Crystal record: Cu4Sn2BiSb (F222)

Cu4Sn2BiSb was modelled from Au4Sn2BiSb (Fmmm) by rearranging the Sn and Sb atoms into a pattern of space group I-4m2, then replacing Au by Cu.

The geometry is from PBEsol (GPAW, 550 eV cutoff) under symmetry constraints. Values from r2SCAN (VASP) follow a separate relaxation.

Computing times, on virtual CPUs of a shared Intel Xeon server
Method | k-points | One run
PBEsol (GPAW) | 8×8×8 | 2.2 min on 8 CPUs
r2SCAN (VASP) | 8×8×8 | not given
HSE06 (VASP) | 6×6×6 | not given
One run is the wall time to compute the 8-atom cell from scratch, at fixed geometry with those k-points, plus any analysis of its bands, orbitals and charges, which differs between methods. HSE06 (VASP) takes its exact exchange from every second k-point along each axis.

A machine-learned potential finds that this structure, once disturbed, distorts and gains at least 118 meV per atom. The relaxed crystal lies within 0.1 Å of the higher symmetry I-4m2. In a test of crystals so near a higher symmetry, about one in twenty had stopped over 1 meV per atom short of its minimum. The density of states is a broadened average over interpolated bands, and can be 20% or more from the value at the Fermi level itself. A review of the runs doubts the formation energy, as the cell's symmetry or starting geometry may have kept it from a lower structure.

The crystal is orthorhombic (F222). Its primitive cell in fractional coordinates:
a, b, c = 6.602, 6.583, 5.398 Å; α, β, γ = 66.02°, 65.65°, 48.33°
Sn 0.25 0.25 0.25
Sn 0.5 0.5 0.5
Sb 0.75 0.75 0.75
Cu 0.0008 0.0008 0.4992
Cu 0.4992 0.4992 0.0008
Cu 0.2568 0.2568 0.7432
Cu 0.7432 0.7432 0.2568
Bi 0 0 0

Method | Formation energy (eV/atom) | Volume per atom (Å³) | Density of states at E_F (states/eV per atom)
PBEsol | 0.180 | 19.58 | 0.43
r2SCAN | n/a | 20.08 | 0.42

It has no band gap in PBEsol. It has none in HSE06 either. Local-orbital PBEsol in the program SIESTA disagrees on the formation energy, giving 0.315 eV/atom. PBEsol in the program VASP has no result, as it relaxes the crystal to another structure. The machine-learned potential SevenNet-0 has no result, as it relaxes the crystal to another structure.

In PBEsol it is unstable against its elements.